Relaxed structures: Sr2GdRuO6

One point defect at a time was put into Sr2GdRuO6: Sr-on-Ru antisite; Sr-on-Gd antisite; O interstitial. The perfect cell has 40 atoms. Its lattice was held, and the atoms relaxed.

Sr2GdRuO6 (P21/c), spin-polarized, not the ground state, relaxed in r2SCAN:
{"group": "P2_1/c", "cell": {"a": 5.79, "b": 5.862, "c": 10.014, "beta": 124.85}, "sites": [["Gd", "2a", 0, 0, 0], ["O", "4e", 0.191, 0.0217, 0.2692], ["O", "4e", 0.2714, 0.6952, 0.0403], ["O", "4e", 0.3516, 0.2298, 0.0433], ["Ru", "2d", 0.5, 0, 0.5], ["Sr", "4e", 0.26, 0.0385, 0.7506]]}

A neutral Sr-on-Ru antisite in Sr2GdRuO6 (P21/c), 40-atom cell, spin-polarized, not the ground state, relaxed in PBEsol:
{"group": "P-1", "cell": {"a": 8.191, "b": 8.191, "c": 9.945, "alpha": 113.62, "beta": 113.62, "gamma": 90.83}, "sites": [["Gd", "1a", 0, 0, 0], ["Gd", "1e", 0.5, 0.5, 0], ["Gd", "2i", 0.2564, 0.7511, 0.5138], ["O", "2i", 0.0407, 0.3083, 0.5471], ["O", "2i", 0.0566, 0.2842, 0.0275], ["O", "2i", 0.0717, 0.1095, 0.2723], ["O", "2i", 0.1424, 0.6445, 0.2343], ["O", "2i", 0.2161, 0.5262, 0.97], ["O", "2i", 0.2315, 0.0356, 0.5318], ["O", "2i", 0.2549, 0.4488, 0.4465], ["O", "2i", 0.2753, 0.0027, 0.0835], ["O", "2i", 0.3422, 0.7496, 0.7413], ["O", "2i", 0.4063, 0.3955, 0.72], ["O", "2i", 0.4129, 0.2113, 0.8967], ["O", "2i", 0.4577, 0.1911, 0.457], ["Ru", "1c", 0, 0.5, 0], ["Ru", "2i", 0.2469, 0.2493, 0.4979], ["Sr", "1d", 0.5, 0, 0], ["Sr", "2i", 0.0888, 0.6265, 0.7488], ["Sr", "2i", 0.0967, 0.1574, 0.7417], ["Sr", "2i", 0.3777, 0.3534, 0.2471], ["Sr", "2i", 0.3941, 0.8527, 0.2573]]}

A neutral Sr-on-Ru antisite in Sr2GdRuO6 (P21/c), 40-atom cell, spin-polarized, not the ground state, relaxed in r2SCAN:
{"group": "P-1", "cell": {"a": 8.24, "b": 8.24, "c": 10.014, "alpha": 113.67, "beta": 113.67, "gamma": 90.71}, "sites": [["Gd", "1a", 0, 0, 0], ["Gd", "1e", 0.5, 0.5, 0], ["Gd", "2i", 0.2587, 0.7515, 0.5182], ["O", "2i", 0.0385, 0.306, 0.5438], ["O", "2i", 0.0523, 0.281, 0.0235], ["O", "2i", 0.0706, 0.1098, 0.2709], ["O", "2i", 0.143, 0.6394, 0.2361], ["O", "2i", 0.2178, 0.5242, 0.9716], ["O", "2i", 0.2287, 0.0329, 0.5263], ["O", "2i", 0.2541, 0.4479, 0.4475], ["O", "2i", 0.2714, 0.0048, 0.0804], ["O", "2i", 0.3485, 0.7453, 0.7449], ["O", "2i", 0.4018, 0.391, 0.719], ["O", "2i", 0.4155, 0.2044, 0.8879], ["O", "2i", 0.4585, 0.1932, 0.4586], ["Ru", "1c", 0, 0.5, 0], ["Ru", "2i", 0.2453, 0.2482, 0.4969], ["Sr", "1d", 0.5, 0, 0], ["Sr", "2i", 0.0891, 0.6236, 0.7485], ["Sr", "2i", 0.0954, 0.1577, 0.7408], ["Sr", "2i", 0.3735, 0.363, 0.2476], ["Sr", "2i", 0.3886, 0.8531, 0.2595]]}

A neutral Sr-on-Gd antisite in Sr2GdRuO6 (P21/c), 40-atom cell, spin-polarized, not the ground state, relaxed in PBEsol:
{"group": "P-1", "cell": {"a": 8.191, "b": 8.191, "c": 9.945, "alpha": 113.62, "beta": 113.62, "gamma": 90.83}, "sites": [["Gd", "1g", 0, 0.5, 0.5], ["Gd", "2i", 0.2501, 0.2468, 0.997], ["O", "2i", 0.0216, 0.2118, 0.4591], ["O", "2i", 0.0358, 0.7321, 0.0383], ["O", "2i", 0.1039, 0.579, 0.7666], ["O", "2i", 0.179, 0.1397, 0.7295], ["O", "2i", 0.1834, 0.9541, 0.9458], ["O", "2i", 0.1903, 0.9242, 0.4413], ["O", "2i", 0.2873, 0.5648, 0.5374], ["O", "2i", 0.3105, 0.5397, 0.0422], ["O", "2i", 0.3377, 0.3496, 0.2673], ["O", "2i", 0.3895, 0.9184, 0.2187], ["O", "2i", 0.4583, 0.7617, 0.9523], ["O", "2i", 0.4798, 0.3004, 0.5475], ["Ru", "1b", 0, 0, 0.5], ["Ru", "1h", 0.5, 0.5, 0.5], ["Ru", "2i", 0.2484, 0.7498, 0.9973], ["Sr", "1f", 0.5, 0, 0.5], ["Sr", "2i", 0.1428, 0.0992, 0.2517], ["Sr", "2i", 0.1533, 0.6037, 0.2473], ["Sr", "2i", 0.3483, 0.8857, 0.7466], ["Sr", "2i", 0.36, 0.4045, 0.7533]]}

A neutral Sr-on-Gd antisite in Sr2GdRuO6 (P21/c), 40-atom cell, spin-polarized, not the ground state, relaxed in r2SCAN:
{"group": "P-1", "cell": {"a": 8.24, "b": 8.24, "c": 10.014, "alpha": 113.67, "beta": 113.67, "gamma": 90.71}, "sites": [["Gd", "1g", 0, 0.5, 0.5], ["Gd", "2i", 0.2501, 0.2467, 0.9969], ["O", "2i", 0.022, 0.2113, 0.46], ["O", "2i", 0.0355, 0.7319, 0.037], ["O", "2i", 0.1045, 0.5806, 0.7664], ["O", "2i", 0.1774, 0.1387, 0.7289], ["O", "2i", 0.1847, 0.9547, 0.9476], ["O", "2i", 0.1901, 0.9251, 0.4431], ["O", "2i", 0.2871, 0.5638, 0.5358], ["O", "2i", 0.3092, 0.539, 0.0406], ["O", "2i", 0.3398, 0.3502, 0.2674], ["O", "2i", 0.3885, 0.9157, 0.2185], ["O", "2i", 0.4584, 0.7621, 0.9537], ["O", "2i", 0.4794, 0.3003, 0.5457], ["Ru", "1b", 0, 0, 0.5], ["Ru", "1h", 0.5, 0.5, 0.5], ["Ru", "2i", 0.2483, 0.7497, 0.9972], ["Sr", "1f", 0.5, 0, 0.5], ["Sr", "2i", 0.1425, 0.1006, 0.2512], ["Sr", "2i", 0.1518, 0.6038, 0.2465], ["Sr", "2i", 0.3508, 0.8856, 0.7472], ["Sr", "2i", 0.3611, 0.4031, 0.7537]]}

A neutral O interstitial in Sr2GdRuO6 (P21/c), 40-atom cell, spin-polarized, not the ground state, relaxed in PBEsol:
41
Lattice="5.7502 5.8336 0.003 -5.7502 5.8336 -0.003 -5.6797 0 8.1632" pbc="T T T"
Gd 0.025 11.637 0
Ru -2.785 2.921 0.153
O 1.339 1.759 0.275
O 1.792 4.488 0.325
O -3.938 4.474 0.455
O 1.426 7.61 0.458
O -2.428 8.586 1.857
O -2.265 2.722 1.953
Sr 0.134 3.184 1.986
Sr -2.866 6.039 2.025
O -6.277 5.594 2.139
Sr 2.826 6.026 2.068
Sr 0.028 8.945 2.063
O -0.382 5.724 2.159
O -4.65 7.299 3.48
O -4.209 4.632 3.669
O 1.166 7.381 3.722
O 1.565 4.642 3.763
Ru -5.742 5.785 4.005
Gd -2.878 8.698 4.032
Gd -2.877 2.918 4.063
Ru 0.038 5.827 4.063
O -6.864 4.21 4.39
O -1.115 4.281 4.395
O -7.277 6.962 4.378
O -1.477 6.981 4.361
O -5.321 5.821 5.905
O -3.745 7.825 5.902
O 0.494 5.945 5.958
Sr -5.989 8.502 6.039
Sr -5.769 2.717 6.116
Sr -2.73 5.591 6.111
Sr -8.507 5.673 6.064
O -3.244 3.007 6.249
O -3.109 9.022 6.386
O -7.426 7.168 7.771
O -1.653 7.197 7.804
O -7.008 9.882 7.81
O -6.953 4.078 7.924
Gd -5.615 5.88 8.116
Ru -8.554 8.737 8.142

A neutral O interstitial in Sr2GdRuO6 (P21/c), 40-atom cell, spin-polarized, not the ground state, relaxed in r2SCAN:
41
Lattice="5.7902 5.8622 0.0006 -5.7902 5.8622 -0.0006 -5.7228 0 8.2176" pbc="T T T"
Gd 0.021 11.695 0.003
Ru -2.809 2.936 0.156
O 1.357 1.763 0.269
O 1.8 4.501 0.314
O -3.968 4.489 0.442
O 1.437 7.648 0.452
O -2.458 8.637 1.865
O -2.307 2.749 1.96
Sr 0.124 3.184 2
Sr -2.883 6.054 2.04
Sr 2.848 6.039 2.078
Sr 0.023 8.975 2.079
O -6.309 5.63 2.159
O -0.372 5.759 2.177
O -4.68 7.327 3.514
O -4.245 4.651 3.703
O 1.564 4.66 3.794
O 1.176 7.405 3.761
Ru -5.781 5.814 4.034
Gd -2.898 2.928 4.094
Ru 0.034 5.854 4.089
Gd -2.9 8.741 4.057
O -6.914 4.238 4.404
O -1.129 4.306 4.409
O -7.318 6.999 4.402
O -1.482 7.015 4.378
O -5.366 5.843 5.943
O -3.759 7.876 5.946
O 0.475 5.959 5.994
Sr -8.581 5.72 6.11
Sr -6.015 8.563 6.081
Sr -5.816 2.746 6.157
Sr -2.755 5.624 6.15
O -3.262 3.011 6.293
O -3.096 9.073 6.417
O -7.476 7.211 7.834
O -1.669 7.238 7.872
O -7.07 9.932 7.869
O -7.014 4.098 7.995
Gd -5.659 5.908 8.169
Ru -8.617 8.778 8.197
